Computed properties of CuFeTa2O7 (C2)

CuFeTa2O7 was modelled from CuFeV2O7 (C2; itself made from Mn2V2O7 by substitution) by replacing V by Ta.

Structure relaxed by PBEsol in the program VASP. Relaxed separately: the machine-learned potential MACE-MPA-0.

Computing times, on virtual CPUs of a shared server
Method | k-points | One run
PBEsol (VASP) | 7×7×7 | 2.3 min on 16 CPUs
TPSS (VASP) | 7×7×7 | 9.6 min on 16 CPUs
MACE-MPA-0 | n/a | under 1 s on 1 CPU
One run is the wall time to compute the 11-atom cell from scratch, at fixed geometry with those k-points, plus any analysis of its bands, orbitals and charges, which differs between methods.

A machine-learned potential finds that this structure, once disturbed, distorts and gains at least 8 meV per atom. PBEsol often misses the gap of magnetic compounds like this one. The spins were started parallel, and another order may lie lower.

data_CuFeTa2O7
_symmetry_space_group_name_H-M 'C2'
_symmetry_Int_Tables_number 5
_cell_length_a 6.513
_cell_length_b 8.358
_cell_length_c 5.304
_cell_angle_alpha 90
_cell_angle_beta 102.5
_cell_angle_gamma 90
loop_
_atom_site_label
_atom_site_fract_x
_atom_site_fract_y
_atom_site_fract_z
O1 0 0.5839 0.5
O2 0.2315 0.6598 0.1205
O3 0.1481 0.3135 0.2763
O4 0.051 0.9842 0.2808
Ta1 0.255 0.0101 0.6077
Fe1 0 0.1733 0
Cu1 0 0.8075 0

Ta has 5 O at 1.82 to 2.21 Å; Fe has 6 O at 1.96 to 2.15 Å; Cu has 4 O at 1.95 to 2.07 Å.

At 0 K, MACE-MPA-0 finds it unstable, with imaginary vibration at the zone centre (down to 44i cm⁻¹).

Property | Method and value
Formation energy (eV/atom) | PBEsol gives −2.071
Spin moment per atom (μB) | PBEsol gives 0.42
Volume per atom (Å³) | PBEsol gives 12.81, MACE-MPA-0 gives 13.72

It has no band gap in PBEsol.